Relaxed structures: Sc2PdAg

Films of Sc2PdAg with (110) faces were cut to different thicknesses. Each has the bulk's composition, and bare surfaces. The in-plane lattice was held at the bulk's, and all atoms relaxed.

Sc2PdAg (Fm-3m), relaxed in r2SCAN+rVV10+SOC (our DFT code):
{"group": "Fm-3m", "cell": {"a": 6.676}, "sites": [["Ag", "4b", 0, 0, 0.5], ["Pd", "4a", 0, 0, 0], ["Sc", "8c", 0.25, 0.25, 0.25]]}

The (110) surface of Sc2PdAg (Fm-3m), 4.7 Å film, relaxed in r2SCAN (our DFT code):
8
Lattice="4.741 0 0 0 6.7047 0 0 0 15.3497" pbc="T T F"
Sc 0 1.721 6.491
Sc 0 4.984 6.491
Ag 2.37 0 6.557
Pd 2.37 3.352 6.875
Pd 0 0 8.474
Ag 0 3.352 8.793
Sc 2.37 1.632 8.859
Sc 2.37 5.073 8.859

The (110) surface of Sc2PdAg (Fm-3m), 4.7 Å film, relaxed in PBEsol (our DFT code):
8
Lattice="4.6984 0 0 0 6.6446 0 0 0 15.3497" pbc="T T F"
Sc 0 1.705 6.486
Sc 0 4.939 6.486
Ag 2.349 0 6.586
Pd 2.349 3.322 6.882
Pd 0 0 8.468
Ag 0 3.322 8.764
Sc 2.349 1.617 8.864
Sc 2.349 5.027 8.864

The (110) surface of Sc2PdAg (Fm-3m), 4.7 Å film, relaxed in r2SCAN+rVV10+SOC (our DFT code):
8
Lattice="4.7208 0 0 0 6.6763 0 0 0 15.3497" pbc="T T F"
Sc 0 1.713 6.478
Sc 0 4.963 6.478
Ag 2.36 0 6.574
Pd 2.36 3.338 6.88
Pd 0 0 8.469
Ag 0 3.338 8.776
Sc 2.36 1.625 8.872
Sc 2.36 5.051 8.872

The (110) surface of Sc2PdAg (Fm-3m), 4.7 Å film, relaxed in AM05 (SIESTA):
8
Lattice="4.699 0 0 0 6.6454 0 0 0 15.3497" pbc="T T F"
Ag 2.349 0 6.546
Sc 0 1.705 6.508
Sc 0 4.94 6.508
Pd 2.349 3.323 6.856
Pd 0 0 8.494
Sc 2.349 1.618 8.842
Ag 0 3.323 8.803
Sc 2.349 5.028 8.842

The (110) surface of Sc2PdAg (Fm-3m), 7.0 Å film, relaxed in r2SCAN (our DFT code):
12
Lattice="4.741 0 0 0 6.7047 0 0 0 17.6993" pbc="T T F"
Sc 0 1.708 6.486
Sc 0 4.997 6.486
Ag 2.37 0 6.563
Pd 2.37 3.352 6.79
Pd 0 0 8.85
Sc 2.37 1.662 8.85
Ag 0 3.352 8.85
Sc 2.37 5.043 8.85
Pd 2.37 3.352 10.909
Ag 2.37 0 11.136
Sc 0 1.708 11.214
Sc 0 4.997 11.214

The (110) surface of Sc2PdAg (Fm-3m), 7.0 Å film, relaxed in PBEsol (our DFT code):
12
Lattice="4.6984 0 0 0 6.6446 0 0 0 17.6993" pbc="T T F"
Sc 0 1.693 6.502
Sc 0 4.951 6.502
Ag 2.349 0 6.589
Pd 2.349 3.322 6.803
Pd 0 0 8.85
Sc 2.349 1.645 8.85
Ag 0 3.322 8.85
Sc 2.349 5 8.85
Pd 2.349 3.322 10.896
Ag 2.349 0 11.11
Sc 0 1.693 11.198
Sc 0 4.951 11.198

The (110) surface of Sc2PdAg (Fm-3m), 7.0 Å film, relaxed in r2SCAN+rVV10+SOC (our DFT code):
12
Lattice="4.7208 0 0 0 6.6763 0 0 0 17.6993" pbc="T T F"
Sc 0 1.7 6.48
Sc 0 4.976 6.48
Ag 2.36 0 6.577
Pd 2.36 3.338 6.793
Pd 0 0 8.85
Sc 2.36 1.655 8.85
Ag 0 3.338 8.85
Sc 2.36 5.022 8.85
Pd 2.36 3.338 10.907
Ag 2.36 0 11.123
Sc 0 1.7 11.219
Sc 0 4.976 11.219

The (110) surface of Sc2PdAg (Fm-3m), 7.0 Å film, relaxed in AM05 (SIESTA):
12
Lattice="4.699 0 0 0 6.6454 0 0 0 17.6993" pbc="T T F"
Sc 0 1.69 6.515
Sc 0 4.956 6.515
Ag 2.349 0 6.566
Pd 2.349 3.323 6.791
Pd 0 0 8.85
Sc 2.349 1.645 8.85
Ag 0 3.323 8.85
Sc 2.349 5 8.85
Pd 2.349 3.323 10.909
Ag 2.349 0 11.134
Sc 0 1.69 11.184
Sc 0 4.956 11.184

The (110) surface of Sc2PdAg (Fm-3m), 9.4 Å film, relaxed in r2SCAN (our DFT code):
16
Lattice="4.741 0 0 0 6.7047 0 0 0 20.049" pbc="T T F"
Sc 0 1.704 6.452
Sc 0 5 6.452
Ag 2.37 0 6.565
Pd 2.37 3.352 6.787
Pd 0 0 8.655
Ag 0 3.352 8.763
Sc 2.37 1.669 8.866
Sc 2.37 5.036 8.866
Sc 0 1.683 11.183
Sc 0 5.022 11.183
Ag 2.37 0 11.286
Pd 2.37 3.352 11.394
Pd 0 0 13.262
Ag 0 3.352 13.484
Sc 2.37 1.648 13.597
Sc 2.37 5.057 13.597

The (110) surface of Sc2PdAg (Fm-3m), 9.4 Å film, relaxed in PBEsol (our DFT code):
16
Lattice="4.6984 0 0 0 6.6446 0 0 0 20.049" pbc="T T F"
Sc 0 1.69 6.465
Sc 0 4.955 6.465
Ag 2.349 0 6.61
Pd 2.349 3.322 6.813
Pd 0 0 8.645
Ag 0 3.322 8.753
Sc 2.349 1.653 8.885
Sc 2.349 4.992 8.885
Sc 0 1.67 11.164
Sc 0 4.975 11.164
Ag 2.349 0 11.296
Pd 2.349 3.322 11.404
Pd 0 0 13.236
Ag 0 3.322 13.439
Sc 2.349 1.632 13.584
Sc 2.349 5.012 13.584

The (110) surface of Sc2PdAg (Fm-3m), 9.4 Å film, relaxed in r2SCAN+rVV10+SOC (our DFT code):
16
Lattice="4.7208 0 0 0 6.6763 0 0 0 20.049" pbc="T T F"
Sc 0 1.697 6.449
Sc 0 4.98 6.449
Ag 2.36 0 6.588
Pd 2.36 3.338 6.798
Pd 0 0 8.665
Ag 0 3.338 8.759
Sc 2.36 1.662 8.876
Sc 2.36 5.014 8.876
Sc 0 1.676 11.173
Sc 0 5 11.173
Ag 2.36 0 11.29
Pd 2.36 3.338 11.384
Pd 0 0 13.251
Ag 0 3.338 13.461
Sc 2.36 1.641 13.6
Sc 2.36 5.035 13.6

The (110) surface of Sc2PdAg (Fm-3m), 9.4 Å film, relaxed in AM05 (SIESTA):
16
Lattice="4.699 0 0 0 6.6454 0 0 0 20.049" pbc="T T F"
Sc 0 1.689 6.492
Sc 0 4.956 6.492
Ag 2.349 0 6.587
Pd 2.349 3.323 6.795
Pd 0 0 8.696
Ag 0 3.323 8.791
Sc 2.349 1.656 8.877
Sc 2.349 4.989 8.877
Sc 0 1.667 11.172
Sc 0 4.979 11.172
Ag 2.349 0 11.258
Pd 2.349 3.323 11.353
Pd 0 0 13.254
Ag 0 3.323 13.462
Sc 2.349 1.634 13.557
Sc 2.349 5.012 13.557
